Relaxed structures: CoNi3Al4

One point defect at a time was put into CoNi3Al4: Al vacancy; Ni-on-Al antisite; B interstitial. The perfect cell has 32 atoms. Its lattice was held, and the atoms relaxed.

A neutral Al vacancy in CoNi3Al4 (Im-3m), 32-atom cell, spin-polarized, relaxed in PBEsol:
{"group": "R-3m", "cell": {"a": 8.075, "c": 19.779}, "sites": [["Al", "3b", 0, 0, 0.5], ["Al", "6c", 0, 0, 0.2506], ["Al", "9d", 0, 0.5, 0.5], ["Al", "9e", 0, 0.5, 0], ["Al", "18h", 0.0048, 0.5024, 0.7493], ["Co", "6c", 0, 0, 0.1264], ["Co", "6c", 0, 0, 0.3754], ["Ni", "18h", 0.0005, 0.5002, 0.1248], ["Ni", "18h", 0.0028, 0.5014, 0.6257]]}

A neutral Ni-on-Al antisite in CoNi3Al4 (Im-3m), 32-atom cell, spin-polarized, relaxed in PBEsol:
{"group": "R-3m", "cell": {"a": 8.075, "c": 19.779}, "sites": [["Al", "3b", 0, 0, 0.5], ["Al", "6c", 0, 0, 0.2502], ["Al", "9d", 0, 0.5, 0.5], ["Al", "9e", 0, 0.5, 0], ["Al", "18h", 0.0057, 0.5029, 0.7486], ["Co", "6c", 0, 0, 0.1255], ["Co", "6c", 0, 0, 0.3756], ["Ni", "3a", 0, 0, 0], ["Ni", "18h", 0.0009, 0.5004, 0.3749], ["Ni", "18h", 0.0017, 0.5009, 0.1249]]}

A neutral B interstitial in CoNi3Al4 (Im-3m), 32-atom cell, relaxed in PBEsol:
33
Lattice="-5.7098 -5.7098 0 0 5.7098 -5.7098 5.7098 0 -5.7098" pbc="T T T"
B -0.01 1.427 -9.97
Co 1.749 1.427 -9.97
Ni 4.281 4.313 -9.97
Al 0.003 -2.857 -8.545
Al 0.003 -0.07 -8.473
Al 0.003 2.925 -8.473
Al 2.912 2.881 -8.517
Al 2.799 5.68 -8.513
Co -1.427 -1.427 -7.116
Ni 1.433 -1.428 -7.116
Ni -1.428 1.427 -7.146
Ni 1.435 1.427 -7.14
Ni 4.281 1.427 -7.085
Ni 1.433 4.283 -7.116
Al 0.002 -2.785 -5.758
Al 0.002 5.639 -5.758
Al -2.798 -0.026 -5.714
Al 0.003 0.002 -5.686
Al 2.798 -0.03 -5.718
Al -2.798 2.881 -5.714
Al 0.003 2.853 -5.686
Al 2.798 2.885 -5.718
Ni -1.793 -4.282 -4.261
Ni -1.429 -1.458 -4.261
Ni 1.435 -1.452 -4.261
Ni -4.275 -1.403 -4.261
Ni -1.368 1.427 -4.26
Co 1.36 1.427 -4.261
Al -2.911 -2.825 -2.804
Al -2.798 -0.027 -2.807
Al 0.003 0.002 -2.835
Ni -4.275 -4.282 -1.381
Co -1.427 -1.428 -1.406
